Ti3RuNi2As3 (Amm2)

The starting structure is that of TiRuAs (Ima2), with the Ru on one of its sites replaced by Ni.

Method
VASP relaxed the atoms and the lattice in PBE, with PBE PAW potentials (Ti_pv, Ni_pv, As, Ru_pv), a 520 eV cutoff, Gaussian smearing of 0.1 eV and 5×5×5 k-points along the computed cell's own vectors. The spins are collinear and spin–orbit coupling is left out, so no moment has an orbital part. An atom's moment is the part within a sphere round it, so the atoms' moments needn't add up to the cell's.

Computing times, on virtual CPUs of a shared Intel Xeon server
Method | k-points | Work | Runs | Total CPU time
PBE (VASP) | 5×5×5 | 1 cell of 18 atoms, relaxed | 6 | 3.1 h
A total includes any relaxation, mostly from another method's geometry, and further runs for band edges, spin states, other properties or references, whose cells and meshes can differ.

The PBE formation energy is against the pure elements, each relaxed by the same method, and has no fitted corrections. In a test on known compounds, such values lay typically 0.05 eV per atom from measured enthalpies, and over 0.18 in one case of ten. It doesn't show whether the crystal is stable against other compounds.

Structure
The crystal is orthorhombic (Amm2). Its 18-atom cell in JSON:
{"lattice_angstrom": [[-3.7192, 5.5093, 3.1527], [3.7192, -5.5093, 3.1527], [3.7192, 5.5093, -3.1527]], "species": ["Ti", "Ti", "Ti", "Ti", "Ti", "Ti", "Ni", "Ni", "Ni", "Ni", "As", "As", "As", "As", "As", "As", "Ru", "Ru"], "fractional": [[0.3361, 0.7891, 0.047], [0.7421, 0.2891, 0.953], [0.1639, 0.9139, 0.75], [0.1639, 0.4139, 0.25], [0.7421, 0.7891, 0.453], [0.3361, 0.2891, 0.547], [0.7374, 0.8684, 0.869], [0.9993, 0.8684, 0.131], [0.9993, 0.3684, 0.631], [0.7374, 0.3684, 0.369], [0.4065, 0.7395, 0.6671], [0.0724, 0.7395, 0.3329], [0.0724, 0.2395, 0.8329], [0.4065, 0.2395, 0.1671], [0.7624, 0.0124, 0.25], [0.7624, 0.5124, 0.75], [0.4999, 0.9999, 0.5], [0.4999, 0.4999, 0.0]]}

Spin moments in μB, in the same order of atoms:
PBE: 0.00 0.00 0.00 0.00 0.00 0.00 0.00 0.00 0.00 0.00 0.00 0.00 0.00 0.00 0.00 0.00 0.00 0.00

Results
Property | Method and value
Net spin moment of the 18-atom cell | PBE gives 0.00 μB
Formation energy | PBE gives −0.725 eV/atom
Volume | PBE gives 14.36 Å³ per atom

In PBE the state given has no atom with a moment of 0.1 μB or more, and no gap or one of under 0.1 eV. Its spins started with sizes of 1.5 μB on Ni. The crystal was first relaxed from a start with parallel spins, and two other patterns of signs were then tried at that geometry. Both ended with much the same moments as the first. An order that wasn't tried may lie lower. The relaxation kept the symmetry of the atoms and their starting spins. Any distortions of under 0.02 Å were then averaged out. The crystal started in the space group Ima2 and ended in Amm2.